Monoclinic Fe3Ni2Au3 from first principles

This crystal was derived from Fe3Ni5 (P2/m; itself made from Ni by substitution) by replacing 60% of the Ni by Au in an ordered pattern.

How was it computed?
The geometry is from LDA (VASP, 450 eV cutoff) under symmetry constraints. Values from the machine-learned potential PET-OMat-S follow a separate relaxation.

Computing times, on virtual CPUs of a shared server
Method | k-points | One run
LDA (VASP) | 9×16×5 | 2.8 min on 12 CPUs
PET-OMat-S | n/a | under 1 s on 1 CPU
One run is the wall time to compute the 8-atom cell from scratch, at fixed geometry with those k-points, plus any analysis of its bands, orbitals and charges, which differs between methods.

The density of states is a broadened average over interpolated bands, and can be 20% or more from the value at the Fermi level itself. The spins were started parallel, and another order may lie lower.

Where are the atoms?
The crystal is monoclinic (P2/m). Its primitive cell in fractional coordinates:
a, b, c = 4.499, 2.728, 8.699 Å; α, β, γ = 90°, 103.98°, 90°
Fe 0 0 0.5
Fe 0.7489 0.5 0.2734
Fe 0.2511 0.5 0.7266
Au 0.2354 0 0.2549
Au 0.5 0 0
Au 0.7646 0 0.7451
Ni 0 0.5 0
Ni 0.5 0.5 0.5

What is known of its stability?
At 0 K, PET-OMat-S finds a vibration that is very soft or unstable. In LDA it is unstable against its elements.

What does the calculation predict?
Property | Method and value
Formation energy (eV/atom) | LDA gives 0.162, PET-OMat-S gives 0.115
Spin moment per atom (μB) | LDA gives 1.10
Volume per atom (Å³) | LDA gives 12.95, PET-OMat-S gives 13.96
Bulk modulus (GPa) | PET-OMat-S gives 143
Density of states within 0.4 eV of E_F (states/eV per atom) | LDA gives 0.98

It has no band gap in LDA, and the states at the Fermi level are mainly Fe d and Ni d. The force field EAM has no result, as it relaxes the crystal to another structure.